Relaxed structures: VNbO4

Biaxial strain was applied to VNbO4 in the (010) plane. Positive strain is tensile. Indices refer to the conventional cell of the ordered crystal (Cmmm). On the tetragonal axes of the simpler crystal in which V and Nb aren't told apart, (010) is of the type {110}. The atoms and the rest of the lattice relaxed, so that the only stress is the imposed one.

VNbO4 (Cmmm), -1% biaxial strain in the (010) plane, spin-polarized, relaxed in PBEsol (VASP):
{"group": "Cmmm", "cell": {"a": 6.503, "b": 6.692, "c": 2.925}, "sites": [["Nb", "2a", 0, 0, 0], ["O", "4g", 0.1962, 0.5, 0], ["O", "4j", 0, 0.2051, 0.5], ["V", "2c", 0, 0.5, 0.5]]}

VNbO4 (Cmmm), +2% biaxial strain in the (010) plane, other dimensions held, spin-polarized, relaxed in PBEsol (VASP):
{"group": "Cmmm", "cell": {"a": 6.661, "b": 6.7, "c": 3.013}, "sites": [["Nb", "2a", 0, 0, 0], ["O", "4h", 0.1997, 0, 0.5], ["O", "4i", 0, 0.3027, 0], ["V", "2c", 0, 0.5, 0.5]]}
